Tetragonal Li2SiWO6 from first principles

Li2SiWO6 was built from Li2SnWO6 (P4/m; itself made from NaTaO3 by substitution) by replacing Sn by Si.

Method
PBEsol: plane-wave DFT, gave the structure
PET-MAD-S 1.6: machine-learned potential, relaxed for itself
r2SCAN: meta-GGA DFT, relaxed for itself

Computing times, on virtual CPUs of a shared Intel Xeon (Granite Rapids) server
Method | k-points | One run
PBEsol | 5×5×7 | 22 s on 1 CPU
r2SCAN | 5×5×7 | 16 s on 1 CPU
PET-MAD-S 1.6 | n/a | under 1 s on 1 CPU
One run is the wall time to compute the 10-atom cell from scratch, at fixed geometry with those k-points, plus any analysis of its bands, orbitals and charges, which differs between methods.

A machine-learned potential finds that this structure, once disturbed, distorts and gains at least 81 meV per atom. Spin-orbit coupling is left out of the properties listed below, though the crystal holds W.

Structure
The crystal is tetragonal (P4/m). Its primitive cell in JSON:
{"lattice_angstrom": [[5.0195, 0.0, 0.0], [0.0, 5.0195, 0.0], [0.0, 0.0, 3.7531]], "species": ["Li", "Li", "O", "O", "O", "O", "O", "O", "Si", "W"], "fractional": [[0.0, 0.5, 0.5], [0.5, 0.0, 0.5], [0.6967, 0.1795, 0.0], [0.8205, 0.6967, 0.0], [0.1795, 0.3033, 0.0], [0.3033, 0.8205, 0.0], [0.0, 0.0, 0.5], [0.5, 0.5, 0.5], [0.0, 0.0, 0.0], [0.5, 0.5, 0.0]]}

Stability
At 0 K, PBEsol finds it unstable, with imaginary vibration at the zone centre (down to 190i cm⁻¹).

Properties
Property | PBEsol | PET-MAD-S 1.6 | r2SCAN
Band gap (eV) | 1.69 | n/a | 1.98
Formation energy (eV/atom) | −2.272 | n/a | −2.362
Volume per atom (Å³) | 9.46 | 9.45 | 9.44
Bulk modulus (GPa) | 188 | 181 | n/a

In PBEsol the gap is indirect; the valence edge is mainly O p; the conduction edge is mainly W d and O p.